Relaxed structures: CaAu2In

In CaAu2In, one Au atom in 16 was replaced by Ga, Cd or Hg. All runs used one cell of 32 atoms, in which the atoms and the lattice relaxed.

CaAu2In (Fm-3m), relaxed in HSE06:
{"group": "Fm-3m", "cell": {"a": 7.013}, "sites": [["Au", "8c", 0.25, 0.25, 0.25], ["Ca", "4a", 0, 0, 0], ["In", "4b", 0, 0, 0.5]]}

Ga substituting for Au in CaAu2In (Fm-3m), 1 in 16, relaxed in r2SCAN:
{"group": "F-43m", "cell": {"a": 13.977}, "sites": [["Au", "4b", 0, 0, 0.5], ["Au", "4c", 0.25, 0.25, 0.25], ["Au", "4d", 0.25, 0.25, 0.75], ["Au", "24f", 0, 0, 0.2466], ["Au", "24g", 0.0001, 0.25, 0.25], ["Ca", "16e", 0.1248, 0.1248, 0.6248], ["Ca", "16e", 0.1268, 0.1268, 0.1268], ["Ga", "4a", 0, 0, 0], ["In", "16e", 0.1234, 0.1234, 0.3766], ["In", "16e", 0.1255, 0.1255, 0.8745]]}

Ga substituting for Au in CaAu2In (Fm-3m), 1 in 16, relaxed in PBEsol:
{"group": "F-43m", "cell": {"a": 13.832}, "sites": [["Au", "4b", 0, 0, 0.5], ["Au", "4c", 0.25, 0.25, 0.25], ["Au", "4d", 0.25, 0.25, 0.75], ["Au", "24f", 0, 0, 0.2469], ["Au", "24g", 0.0003, 0.25, 0.25], ["Ca", "16e", 0.1247, 0.1247, 0.6247], ["Ca", "16e", 0.1265, 0.1265, 0.1265], ["Ga", "4a", 0, 0, 0], ["In", "16e", 0.1236, 0.1236, 0.3764], ["In", "16e", 0.126, 0.126, 0.874]]}

Ga substituting for Au in CaAu2In (Fm-3m), 1 in 16, relaxed in r2SCAN+SOC:
{"group": "F-43m", "cell": {"a": 13.931}, "sites": [["Au", "4b", 0, 0, 0.5], ["Au", "4c", 0.25, 0.25, 0.25], ["Au", "4d", 0.25, 0.25, 0.75], ["Au", "24f", 0, 0, 0.2464], ["Au", "24g", 0.0003, 0.25, 0.25], ["Ca", "16e", 0.1247, 0.1247, 0.6247], ["Ca", "16e", 0.1267, 0.1267, 0.1267], ["Ga", "4a", 0, 0, 0], ["In", "16e", 0.1234, 0.1234, 0.3766], ["In", "16e", 0.1258, 0.1258, 0.8741]]}

Ga substituting for Au in CaAu2In (Fm-3m), 1 in 16, relaxed in HSE06:
{"group": "F-43m", "cell": {"a": 14.037}, "sites": [["Au", "4b", 0, 0, 0.5], ["Au", "4c", 0.25, 0.25, 0.25], ["Au", "4d", 0.25, 0.25, 0.75], ["Au", "24f", 0, 0, 0.2466], ["Au", "24g", 0.0002, 0.25, 0.25], ["Ca", "16e", 0.1247, 0.1247, 0.6247], ["Ca", "16e", 0.1266, 0.1266, 0.1266], ["Ga", "4a", 0, 0, 0], ["In", "16e", 0.1236, 0.1236, 0.3764], ["In", "16e", 0.1259, 0.1259, 0.8741]]}

Cd substituting for Au in CaAu2In (Fm-3m), 1 in 16, relaxed in r2SCAN:
{"group": "F-43m", "cell": {"a": 14.014}, "sites": [["Au", "4b", 0, 0, 0.5], ["Au", "4c", 0.25, 0.25, 0.25], ["Au", "4d", 0.25, 0.25, 0.75], ["Au", "24f", 0, 0, 0.2418], ["Au", "24g", 0.0007, 0.25, 0.75], ["Ca", "16e", 0.1239, 0.1239, 0.6239], ["Ca", "16e", 0.129, 0.129, 0.129], ["Cd", "4a", 0, 0, 0], ["In", "16e", 0.1231, 0.1231, 0.3769], ["In", "16e", 0.1276, 0.1276, 0.8724]]}

Cd substituting for Au in CaAu2In (Fm-3m), 1 in 16, relaxed in PBEsol:
{"group": "F-43m", "cell": {"a": 13.864}, "sites": [["Au", "4b", 0, 0, 0.5], ["Au", "4c", 0.25, 0.25, 0.25], ["Au", "4d", 0.25, 0.25, 0.75], ["Au", "24f", 0, 0, 0.2439], ["Au", "24g", 0.0007, 0.25, 0.75], ["Ca", "16e", 0.124, 0.124, 0.624], ["Ca", "16e", 0.1284, 0.1284, 0.1284], ["Cd", "4a", 0, 0, 0], ["In", "16e", 0.1235, 0.1235, 0.3765], ["In", "16e", 0.1275, 0.1275, 0.8725]]}

Cd substituting for Au in CaAu2In (Fm-3m), 1 in 16, relaxed in r2SCAN+SOC:
{"group": "F-43m", "cell": {"a": 13.965}, "sites": [["Au", "4b", 0, 0, 0.5], ["Au", "4c", 0.25, 0.25, 0.25], ["Au", "4d", 0.25, 0.25, 0.75], ["Au", "24f", 0, 0, 0.2413], ["Au", "24g", 0.0007, 0.25, 0.75], ["Ca", "16e", 0.1237, 0.1237, 0.6237], ["Ca", "16e", 0.1289, 0.1289, 0.1289], ["Cd", "4a", 0, 0, 0], ["In", "16e", 0.1233, 0.1233, 0.3767], ["In", "16e", 0.1279, 0.1279, 0.8721]]}

Cd substituting for Au in CaAu2In (Fm-3m), 1 in 16, relaxed in HSE06:
{"group": "F-43m", "cell": {"a": 14.074}, "sites": [["Au", "4b", 0, 0, 0.5], ["Au", "4c", 0.25, 0.25, 0.25], ["Au", "4d", 0.25, 0.25, 0.75], ["Au", "24f", 0, 0, 0.2429], ["Au", "24g", 0.001, 0.25, 0.75], ["Ca", "16e", 0.1239, 0.1239, 0.6239], ["Ca", "16e", 0.1288, 0.1288, 0.1288], ["Cd", "4a", 0, 0, 0], ["In", "16e", 0.1234, 0.1234, 0.3766], ["In", "16e", 0.1276, 0.1276, 0.8724]]}

Hg substituting for Au in CaAu2In (Fm-3m), 1 in 16, relaxed in r2SCAN:
{"group": "F-43m", "cell": {"a": 14.017}, "sites": [["Au", "4b", 0, 0, 0.5], ["Au", "4c", 0.25, 0.25, 0.25], ["Au", "4d", 0.25, 0.25, 0.75], ["Au", "24f", 0, 0, 0.2478], ["Au", "24g", 0, 0.25, 0.25], ["Ca", "16e", 0.1242, 0.1242, 0.6242], ["Ca", "16e", 0.127, 0.127, 0.127], ["Hg", "4a", 0, 0, 0], ["In", "16e", 0.1242, 0.1242, 0.3758], ["In", "16e", 0.1282, 0.1282, 0.8718]]}

Hg substituting for Au in CaAu2In (Fm-3m), 1 in 16, relaxed in PBEsol:
{"group": "F-43m", "cell": {"a": 13.868}, "sites": [["Au", "4b", 0, 0, 0.5], ["Au", "4c", 0.25, 0.25, 0.25], ["Au", "4d", 0.25, 0.25, 0.75], ["Au", "24f", 0, 0, 0.2484], ["Au", "24g", 0.0001, 0.25, 0.25], ["Ca", "16e", 0.1243, 0.1243, 0.6243], ["Ca", "16e", 0.1268, 0.1268, 0.1268], ["Hg", "4a", 0, 0, 0], ["In", "16e", 0.1243, 0.1243, 0.3757], ["In", "16e", 0.1279, 0.1279, 0.8721]]}

Hg substituting for Au in CaAu2In (Fm-3m), 1 in 16, relaxed in r2SCAN+SOC:
{"group": "F-43m", "cell": {"a": 13.965}, "sites": [["Au", "4b", 0, 0, 0.5], ["Au", "4c", 0.25, 0.25, 0.25], ["Au", "4d", 0.25, 0.25, 0.75], ["Au", "24f", 0, 0, 0.2483], ["Au", "24g", 0, 0.25, 0.25], ["Ca", "16e", 0.1243, 0.1243, 0.6243], ["Ca", "16e", 0.1267, 0.1267, 0.1267], ["Hg", "4a", 0, 0, 0], ["In", "16e", 0.1243, 0.1243, 0.3757], ["In", "16e", 0.1281, 0.1281, 0.8719]]}

Hg substituting for Au in CaAu2In (Fm-3m), 1 in 16, relaxed in HSE06:
{"group": "F-43m", "cell": {"a": 14.077}, "sites": [["Au", "4b", 0, 0, 0.5], ["Au", "4c", 0.25, 0.25, 0.25], ["Au", "4d", 0.25, 0.25, 0.75], ["Au", "24f", 0, 0, 0.2482], ["Au", "24g", 0.0001, 0.25, 0.75], ["Ca", "16e", 0.1243, 0.1243, 0.6243], ["Ca", "16e", 0.1269, 0.1269, 0.1269], ["Hg", "4a", 0, 0, 0], ["In", "16e", 0.1242, 0.1242, 0.3758], ["In", "16e", 0.128, 0.128, 0.872]]}
